La4O3Se3 (P2/m)

This crystal was modelled from La4O3S3 (P2/m; itself made from La2O3 by substitution) by replacing S by Se.

VASP relaxed the cell in PBEsol, with PBE PAW potentials (O, Se, La), a 520 eV cutoff, Gaussian smearing of 0.1 eV. A copy was also relaxed with the machine-learned potential MACE-MPA-0.

Computing times, on virtual CPUs of a shared server
Method | k-points | One run
PBEsol (VASP) | 5×8×4 | 2.8 min on 12 CPUs
MACE-MPA-0 | n/a | under 1 s on 1 CPU
One run is the wall time to compute the 10-atom cell from scratch, at fixed geometry with those k-points, plus any analysis of its bands, orbitals and charges, which differs between methods.

A machine-learned potential finds that this structure, once disturbed, distorts and gains at least 259 meV per atom.

data_La4O3Se3
_symmetry_space_group_name_H-M 'P2/m'
_symmetry_Int_Tables_number 10
_cell_length_a 6.832
_cell_length_b 3.888
_cell_length_c 8.584
_cell_angle_alpha 90
_cell_angle_beta 99.56
_cell_angle_gamma 90
loop_
_atom_site_label
_atom_site_fract_x
_atom_site_fract_y
_atom_site_fract_z
O1 0.662 0.5 0.1658
O2 0 0.5 0.5
Se1 0.3407 0 0.3554
Se2 0 0 0
La1 0.3108 0.5 0.1158
La2 0.1908 0 0.666

At 0 K, MACE-MPA-0 finds it unstable, with imaginary vibration at the zone centre (down to 130i cm⁻¹).

Property | PBEsol | MACE-MPA-0
Band gap (eV) | 0.20 | n/a
Formation energy (eV/atom) | −2.508 | −2.588
Volume per atom (Å³) | 22.49 | 23.16

The hybrid HSE06@PBE in the program GPAW has no result, as it didn't converge within the allowed steps.